Relaxed structures: SnGe3Se8

In SnGe3Se8, every Se atom was replaced by S or Te. Each began in the structure of SnGe3Se8, and the atoms and the lattice relaxed within its symmetry.

SnGe3S8 (P-4), held on the lattice of SnGe3Se8, relaxed in PBEsol:
{"group": "P-4", "cell": {"a": 5.817, "c": 9.855}, "sites": [["Ge", "1a", 0, 0, 0], ["Ge", "2g", 0, 0.5, 0.2394], ["S", "4h", 0.216, 0.748, 0.1183], ["S", "4h", 0.2341, 0.2752, 0.362], ["Sn", "1d", 0.5, 0.5, 0.5]]}
